Relaxed structures from a DFT study of Cd on Sn's site in SnO2 (P42/mnm)

They can include metastable forms and reference structures, such as a clean host or a free molecule. Learned potentials proposed many of the starting structures, and made any amorphous part.

A periodic cell (CdO48Sn23, net moment 2 μB), relaxed in DD-RSH-CAM:
72
Lattice="9.5187 0 0 0 9.5187 0 0 0 9.6027" pbc="T T T"
O 3.845 0.923 1.601
Sn 2.39 2.39 1.615
Sn 7.125 2.395 1.603
O 0.927 3.848 1.601
O 5.675 3.846 1.599
O 3.845 5.673 1.599
O 8.595 5.672 1.601
Sn 2.396 7.124 1.602
Sn 7.13 7.13 1.614
O 5.675 8.596 1.601
O 8.569 0.945 1.693
O 0.951 8.573 1.695
Sn 0.001 0 3.218
Sn 4.76 0 3.199
O 1.464 1.467 3.205
O 6.206 1.472 3.204
O 3.306 3.303 3.207
O 8.05 3.312 3.204
Sn 0.002 4.759 3.199
Sn 4.761 4.759 3.203
O 1.472 6.208 3.204
O 6.215 6.216 3.207
O 3.314 8.046 3.204
O 8.055 8.053 3.205
O 3.838 0.916 4.799
O 8.595 0.922 4.801
Sn 2.379 2.379 4.8
Sn 7.136 2.384 4.799
O 0.918 3.839 4.8
O 5.678 3.843 4.8
O 3.842 5.676 4.799
O 8.602 5.68 4.799
Sn 2.384 7.136 4.801
Sn 7.141 7.14 4.8
O 0.925 8.596 4.799
O 5.683 8.603 4.8
Sn 0.001 0 6.381
Sn 4.76 0 6.401
O 1.466 1.466 6.394
O 6.207 1.473 6.395
O 3.306 3.303 6.393
O 8.049 3.311 6.395
Sn 0.001 4.759 6.401
Sn 4.76 4.76 6.396
O 1.471 6.207 6.396
O 6.215 6.216 6.393
O 3.315 8.047 6.396
O 8.056 8.052 6.394
O 8.57 0.946 7.905
O 0.95 8.573 7.907
O 3.846 0.923 7.999
Sn 2.39 2.389 7.985
Sn 7.125 2.395 7.998
O 0.926 3.847 7.999
O 5.675 3.846 8.001
O 3.845 5.672 8.001
O 8.594 5.671 7.998
Sn 2.396 7.124 7.996
Sn 7.131 7.129 7.985
O 5.676 8.596 7.999
Cd 0.001 0 9.601
Sn 4.76 0 9.601
O 1.51 1.514 9.601
O 6.219 1.467 9.601
O 3.307 3.304 9.601
O 8.055 3.298 9.601
Sn 0.001 4.759 9.601
Sn 4.76 4.759 9.601
O 1.466 6.221 9.601
O 6.213 6.215 9.601
O 8.011 8.004 9.601
O 3.301 8.052 9.6

A periodic cell (CdO48Sn23, charge -2), relaxed in DD-RSH-CAM:
72
Lattice="9.5187 0 0 0 9.5187 0 0 0 9.6027" pbc="T T T"
O 3.856 0.922 1.606
Sn 2.387 2.386 1.589
Sn 7.15 2.369 1.617
O 5.686 3.836 1.609
O 0.925 3.856 1.606
O 3.835 5.684 1.609
O 8.595 5.662 1.606
Sn 2.37 7.149 1.618
Sn 7.133 7.132 1.589
O 5.666 8.597 1.606
O 8.537 0.98 1.768
O 0.984 8.538 1.768
Sn 0.001 0 3.188
Sn 4.76 0 3.202
O 1.481 1.482 3.208
O 6.164 1.496 3.226
O 3.306 3.304 3.201
O 8.025 3.353 3.226
Sn 0.001 4.759 3.202
Sn 4.76 4.759 3.198
O 1.495 6.165 3.226
O 6.215 6.215 3.201
O 3.356 8.023 3.226
O 8.04 8.037 3.208
O 3.825 0.905 4.8
O 8.599 0.92 4.8
Sn 2.379 2.378 4.8
Sn 7.144 2.376 4.8
O 0.908 3.825 4.8
O 5.674 3.848 4.8
O 3.847 5.672 4.8
O 8.613 5.693 4.799
Sn 2.377 7.143 4.8
Sn 7.142 7.141 4.8
O 0.922 8.599 4.8
O 5.696 8.614 4.8
Sn 0.001 0 6.412
Sn 4.76 0 6.397
O 1.481 1.482 6.392
O 6.164 1.496 6.373
O 3.306 3.304 6.399
O 8.025 3.354 6.373
Sn 0.001 4.759 6.397
Sn 4.76 4.76 6.401
O 1.496 6.165 6.374
O 6.215 6.215 6.399
O 3.356 8.023 6.374
O 8.04 8.037 6.392
O 8.536 0.98 7.831
O 0.983 8.538 7.832
O 3.856 0.923 7.993
Sn 2.387 2.386 8.011
Sn 7.15 2.37 7.982
O 5.686 3.836 7.99
O 0.925 3.856 7.993
O 3.835 5.683 7.99
O 8.596 5.662 7.993
Sn 2.37 7.15 7.982
Sn 7.134 7.133 8.011
O 5.666 8.596 7.994
Cd 0 0.001 9.601
Sn 4.76 0 9.601
O 6.208 1.472 9.601
O 1.56 1.561 9.601
O 3.345 3.341 9.601
O 8.049 3.31 9.601
Sn 0.001 4.759 9.601
Sn 4.76 4.76 9.601
O 1.472 6.208 9.601
O 6.176 6.178 9.601
O 3.313 8.046 9.601
O 7.963 7.957 9.601

A periodic cell (CdO48Sn23, charge -1, net moment 1 μB), relaxed in DD-RSH-CAM:
72
Lattice="9.5187 0 0 0 9.5187 0 0 0 9.6027" pbc="T T T"
O 6.217 1.467 0.001
O 8.054 3.302 0.001
O 3.856 0.926 1.602
Sn 2.388 2.389 1.593
Sn 7.144 2.376 1.622
O 5.686 3.835 1.607
O 0.925 3.856 1.606
O 3.846 5.673 1.607
O 8.592 5.663 1.602
Sn 2.397 7.123 1.591
Sn 7.131 7.132 1.593
O 5.666 8.597 1.606
O 8.545 0.973 1.742
O 0.952 8.57 1.708
Sn 4.759 0.005 3.202
Sn 9.488 0.031 3.209
O 1.473 1.471 3.205
O 6.184 1.488 3.231
O 3.308 3.3 3.201
O 8.034 3.335 3.231
Sn 4.769 4.751 3.201
Sn 9.514 4.761 3.201
O 1.472 6.203 3.194
O 6.218 6.213 3.201
O 3.318 8.047 3.194
O 8.05 8.045 3.205
O 3.835 0.914 4.803
O 8.596 0.922 4.827
Sn 2.379 2.378 4.799
Sn 7.139 2.381 4.815
O 0.917 3.835 4.795
O 5.677 3.844 4.811
O 3.844 5.675 4.787
O 8.605 5.684 4.803
Sn 2.382 7.138 4.783
Sn 7.142 7.14 4.799
O 0.925 8.597 4.771
O 5.686 8.604 4.795
O 1.471 1.474 6.392
O 6.203 1.472 6.403
O 3.303 3.305 6.397
O 8.049 3.316 6.403
Sn 0.007 4.758 6.396
Sn 4.752 4.768 6.396
O 1.488 6.184 6.367
O 6.213 6.218 6.397
O 3.337 8.031 6.367
O 8.048 8.047 6.392
Sn 0.032 9.488 6.389
Sn 4.762 9.513 6.396
O 8.569 0.948 7.89
O 0.977 8.545 7.856
O 3.855 0.922 7.992
Sn 2.39 2.386 8.004
Sn 7.125 2.395 8.006
O 5.676 3.846 7.99
O 0.929 3.856 7.995
O 3.835 5.684 7.991
O 8.596 5.663 7.992
Sn 2.377 7.143 7.976
Sn 7.134 7.13 8.004
O 5.666 8.593 7.995
Cd 0.001 0 9.6
Sn 4.761 0 9.6
O 1.542 1.542 9.6
O 3.335 3.332 9.6
Sn 0.001 4.759 9.6
Sn 4.761 4.759 9.6
O 1.467 6.217 9.597
O 6.186 6.187 9.6
O 7.98 7.976 9.6
O 3.304 8.052 9.597
